Relaxed structures: BaIr2Ga9

One point defect at a time was put into BaIr2Ga9: Ir vacancy; Ba-on-Ir antisite. The perfect cell has 24 atoms. Its lattice was held, and the atoms relaxed.

BaIr2Ga9 (P6/mmm), relaxed in r2SCAN (VASP):
{"group": "P6/mmm", "cell": {"a": 8.131, "c": 4.027}, "sites": [["Ba", "1a", 0, 0, 0], ["Ga", "3f", 0, 0.5, 0], ["Ga", "6m", 0.206, 0.412, 0.5], ["Ir", "2c", "1/3", "2/3", 0]]}

BaIr2Ga9 (P6/mmm), relaxed in PBEsol (GPAW):
{"group": "P6/mmm", "cell": {"a": 8.15, "c": 3.972}, "sites": [["Ba", "1a", 0, 0, 0], ["Ga", "3f", 0, 0.5, 0], ["Ga", "6m", 0.2054, 0.4109, 0.5], ["Ir", "2c", "1/3", "2/3", 0]]}

A neutral Ir vacancy in BaIr2Ga9 (P6/mmm), 24-atom cell, relaxed in r2SCAN (VASP) (doubtful: the result may have an error that comes from the set-up or the analysis):
{"group": "P-6m2", "cell": {"a": 8.131, "c": 8.054}, "sites": [["Ba", "1a", 0, 0, 0], ["Ba", "1b", 0, 0, 0.5], ["Ga", "3j", 0.5157, 0.0314, 0], ["Ga", "3k", 0.5002, 0.0004, 0.5], ["Ga", "6n", 0.2082, 0.4164, 0.2412], ["Ga", "6n", 0.4201, 0.21, 0.2404], ["Ir", "1c", "1/3", "2/3", 0], ["Ir", "1d", "1/3", "2/3", 0.5], ["Ir", "1f", "2/3", "1/3", 0.5]]}

A neutral Ir vacancy in BaIr2Ga9 (P6/mmm), 24-atom cell, relaxed in PBEsol (GPAW) (doubtful: the result may have an error that comes from the set-up or the analysis):
{"group": "P-6m2", "cell": {"a": 8.15, "c": 7.943}, "sites": [["Ba", "1a", 0, 0, 0], ["Ba", "1b", 0, 0, 0.5], ["Ga", "3j", 0.0314, 0.5157, 0], ["Ga", "3k", 0.0005, 0.5002, 0.5], ["Ga", "6n", 0.2093, 0.4187, 0.2407], ["Ga", "6n", 0.4147, 0.2073, 0.2414], ["Ir", "1d", "1/3", "2/3", 0.5], ["Ir", "1e", "2/3", "1/3", 0], ["Ir", "1f", "2/3", "1/3", 0.5]]}

A neutral Ba-on-Ir antisite in BaIr2Ga9 (P6/mmm), 24-atom cell, relaxed in r2SCAN (VASP) (doubtful: the result may have an error that comes from the set-up or the analysis):
{"group": "P-6m2", "cell": {"a": 8.131, "c": 8.054}, "sites": [["Ba", "1a", 0, 0, 0], ["Ba", "1b", 0, 0, 0.5], ["Ba", "1e", "2/3", "1/3", 0], ["Ga", "3j", 0.0194, 0.5097, 0], ["Ga", "3k", 0.0009, 0.5005, 0.5], ["Ga", "6n", 0.2044, 0.4088, 0.2574], ["Ga", "6n", 0.3807, 0.1903, 0.2726], ["Ir", "1c", "1/3", "2/3", 0], ["Ir", "1d", "1/3", "2/3", 0.5], ["Ir", "1f", "2/3", "1/3", 0.5]]}

A neutral Ba-on-Ir antisite in BaIr2Ga9 (P6/mmm), 24-atom cell, relaxed in PBEsol (GPAW) (doubtful: the result may have an error that comes from the set-up or the analysis):
{"group": "P-6m2", "cell": {"a": 8.15, "c": 7.943}, "sites": [["Ba", "1a", 0, 0, 0], ["Ba", "1b", 0, 0, 0.5], ["Ba", "1c", "1/3", "2/3", 0], ["Ga", "3j", 0.5093, 0.0186, 0], ["Ga", "3k", 0.5003, 0.0007, 0.5], ["Ga", "6n", 0.1902, 0.3803, 0.2724], ["Ga", "6n", 0.4091, 0.2045, 0.2568], ["Ir", "1d", "1/3", "2/3", 0.5], ["Ir", "1e", "2/3", "1/3", 0], ["Ir", "1f", "2/3", "1/3", 0.5]]}
